Relaxed structures: Ba3SrTa2O9

In Ba3SrTa2O9, a fraction x of the Ba atoms was replaced by Pb. Every composition used one cell of 30 atoms with 6 of these sites, and the atoms and the lattice relaxed.

Ba3SrTa2O9 (P63/m), relaxed in r2SCAN+rVV10:
{"group": "P6_3/m", "cell": {"a": 6.065, "c": 15.342}, "sites": [["Ba", "2a", 0, 0, 0.25], ["Ba", "4f", "1/3", "2/3", 0.1178], ["O", "6h", 0.0441, 0.5684, 0.75], ["O", "12i", 0.1144, 0.3546, 0.5979], ["Sr", "2b", 0, 0, 0], ["Ta", "4f", "1/3", "2/3", 0.6541]]}

Ba5PbSr2Ta4O18 (P-6), unstable to distortion according to a learned potential, relaxed in PBEsol:
{"group": "P-6", "cell": {"a": 6.028, "c": 15.413}, "sites": [["Ba", "1b", 0, 0, 0.5], ["Ba", "2h", "1/3", "2/3", 0.1265], ["Ba", "2i", "2/3", "1/3", 0.3719], ["O", "3j", 0.4506, 0.0482, 0], ["O", "3k", 0.043, 0.5709, 0.5], ["O", "6l", 0.1094, 0.3521, 0.3489], ["O", "6l", 0.3551, 0.2515, 0.1513], ["Pb", "1a", 0, 0, 0], ["Sr", "2g", 0, 0, 0.249], ["Ta", "2h", "1/3", "2/3", 0.4043], ["Ta", "2i", "2/3", "1/3", 0.0959]]}

Ba5PbSr2Ta4O18 (P-6), unstable to distortion according to a learned potential, relaxed in r2SCAN:
{"group": "P-6", "cell": {"a": 6.077, "c": 15.409}, "sites": [["Ba", "1b", 0, 0, 0.5], ["Ba", "2h", "1/3", "2/3", 0.1297], ["Ba", "2i", "2/3", "1/3", 0.3689], ["O", "3j", 0.4514, 0.0508, 0], ["O", "3k", 0.0449, 0.5691, 0.5], ["O", "6l", 0.1147, 0.3547, 0.348], ["O", "6l", 0.358, 0.2502, 0.1521], ["Pb", "1a", 0, 0, 0], ["Sr", "2g", 0, 0, 0.2489], ["Ta", "2h", "1/3", "2/3", 0.4041], ["Ta", "2i", "2/3", "1/3", 0.0961]]}

Ba5PbSr2Ta4O18 (P-6), unstable to distortion according to a learned potential, relaxed in r2SCAN+rVV10:
{"group": "P-6", "cell": {"a": 6.059, "c": 15.291}, "sites": [["Ba", "1b", 0, 0, 0.5], ["Ba", "2h", "1/3", "2/3", 0.1312], ["Ba", "2i", "2/3", "1/3", 0.3675], ["O", "3j", 0.4515, 0.0495, 0], ["O", "3k", 0.0438, 0.5678, 0.5], ["O", "6l", 0.1146, 0.3542, 0.3473], ["O", "6l", 0.3573, 0.2495, 0.1526], ["Pb", "1a", 0, 0, 0], ["Sr", "2g", 0, 0, 0.2487], ["Ta", "2h", "1/3", "2/3", 0.4038], ["Ta", "2i", "2/3", "1/3", 0.0964]]}

Ba3Pb3Sr2Ta4O18 (P-6), relaxed in PBEsol:
{"group": "P-6", "cell": {"a": 5.964, "c": 15.619}, "sites": [["Ba", "1b", 0, 0, 0.5], ["Ba", "2h", "1/3", "2/3", 0.1232], ["O", "3j", 0.4547, 0.0445, 0], ["O", "3k", 0.0399, 0.5726, 0.5], ["O", "6l", 0.0903, 0.353, 0.3512], ["O", "6l", 0.3489, 0.2431, 0.1489], ["Pb", "1a", 0, 0, 0], ["Pb", "2i", "2/3", "1/3", 0.3864], ["Sr", "2g", 0, 0, 0.2492], ["Ta", "2h", "1/3", "2/3", 0.4033], ["Ta", "2i", "2/3", "1/3", 0.0952]]}

Ba3Pb3Sr2Ta4O18 (P-6), relaxed in r2SCAN:
{"group": "P-6", "cell": {"a": 6.002, "c": 15.657}, "sites": [["Ba", "1b", 0, 0, 0.5], ["Ba", "2h", "1/3", "2/3", 0.1253], ["O", "3j", 0.4564, 0.0462, 0], ["O", "3k", 0.04, 0.5698, 0.5], ["O", "6l", 0.0934, 0.3553, 0.3512], ["O", "6l", 0.3507, 0.2403, 0.1491], ["Pb", "1a", 0, 0, 0], ["Pb", "2i", "2/3", "1/3", 0.3853], ["Sr", "2g", 0, 0, 0.2492], ["Ta", "2h", "1/3", "2/3", 0.4032], ["Ta", "2i", "2/3", "1/3", 0.0952]]}

Ba3Pb3Sr2Ta4O18 (P-6), relaxed in r2SCAN+rVV10:
{"group": "P-6", "cell": {"a": 5.981, "c": 15.546}, "sites": [["Ba", "1b", 0, 0, 0.5], ["Ba", "2h", "1/3", "2/3", 0.1265], ["O", "3j", 0.4568, 0.0447, 0], ["O", "3k", 0.0388, 0.5685, 0.5], ["O", "6l", 0.0931, 0.3542, 0.3507], ["O", "6l", 0.3494, 0.2391, 0.1494], ["Pb", "1a", 0, 0, 0], ["Pb", "2i", "2/3", "1/3", 0.3841], ["Sr", "2g", 0, 0, 0.2493], ["Ta", "2h", "1/3", "2/3", 0.403], ["Ta", "2i", "2/3", "1/3", 0.0954]]}

BaPb5Sr2Ta4O18 (P-6), relaxed in PBEsol:
{"group": "P-6", "cell": {"a": 5.911, "c": 15.747}, "sites": [["Ba", "1a", 0, 0, 0], ["O", "3j", 0.4709, 0.0364, 0], ["O", "3k", 0.043, 0.5951, 0.5], ["O", "6l", 0.0856, 0.3511, 0.3526], ["O", "6l", 0.3478, 0.255, 0.1473], ["Pb", "1b", 0, 0, 0.5], ["Pb", "2h", "1/3", "2/3", 0.112], ["Pb", "2i", "2/3", "1/3", 0.3894], ["Sr", "2g", 0, 0, 0.2511], ["Ta", "2h", "1/3", "2/3", 0.4037], ["Ta", "2i", "2/3", "1/3", 0.0965]]}

BaPb5Sr2Ta4O18 (P-6), relaxed in r2SCAN:
{"group": "P-6", "cell": {"a": 5.94, "c": 15.799}, "sites": [["Ba", "1a", 0, 0, 0], ["O", "3j", 0.474, 0.0358, 0], ["O", "3k", 0.0426, 0.593, 0.5], ["O", "6l", 0.0883, 0.3524, 0.353], ["O", "6l", 0.3494, 0.2532, 0.1473], ["Pb", "1b", 0, 0, 0.5], ["Pb", "2h", "1/3", "2/3", 0.1128], ["Pb", "2i", "2/3", "1/3", 0.3882], ["Sr", "2g", 0, 0, 0.2513], ["Ta", "2h", "1/3", "2/3", 0.4038], ["Ta", "2i", "2/3", "1/3", 0.0966]]}

BaPb5Sr2Ta4O18 (P-6), relaxed in r2SCAN+rVV10:
{"group": "P-6", "cell": {"a": 5.919, "c": 15.682}, "sites": [["Ba", "1a", 0, 0, 0], ["O", "3j", 0.474, 0.0349, 0], ["O", "3k", 0.0411, 0.5912, 0.5], ["O", "6l", 0.0882, 0.3511, 0.3527], ["O", "6l", 0.3484, 0.2528, 0.1477], ["Pb", "1b", 0, 0, 0.5], ["Pb", "2h", "1/3", "2/3", 0.114], ["Pb", "2i", "2/3", "1/3", 0.3871], ["Sr", "2g", 0, 0, 0.2513], ["Ta", "2h", "1/3", "2/3", 0.4035], ["Ta", "2i", "2/3", "1/3", 0.0969]]}

Pb3SrTa2O9 (P63/m), relaxed in PBEsol:
{"group": "P6_3/m", "cell": {"a": 5.905, "c": 15.694}, "sites": [["O", "6h", 0.0426, 0.5944, 0.75], ["O", "12i", 0.0859, 0.3506, 0.6021], ["Pb", "2a", 0, 0, 0.25], ["Pb", "4f", "1/3", "2/3", 0.1389], ["Sr", "2b", 0, 0, 0], ["Ta", "4f", "1/3", "2/3", 0.6533]]}

Pb3SrTa2O9 (P63/m), relaxed in r2SCAN:
{"group": "P6_3/m", "cell": {"a": 5.93, "c": 15.747}, "sites": [["O", "6h", 0.042, 0.592, 0.75], ["O", "12i", 0.0887, 0.3518, 0.6025], ["Pb", "2a", 0, 0, 0.25], ["Pb", "4f", "1/3", "2/3", 0.1377], ["Sr", "2b", 0, 0, 0], ["Ta", "4f", "1/3", "2/3", 0.6534]]}

Pb3SrTa2O9 (P63/m), relaxed in r2SCAN+rVV10:
{"group": "P6_3/m", "cell": {"a": 5.91, "c": 15.628}, "sites": [["O", "6h", 0.0405, 0.5902, 0.75], ["O", "12i", 0.0885, 0.3505, 0.6022], ["Pb", "2a", 0, 0, 0.25], ["Pb", "4f", "1/3", "2/3", 0.1366], ["Sr", "2b", 0, 0, 0], ["Ta", "4f", "1/3", "2/3", 0.6532]]}
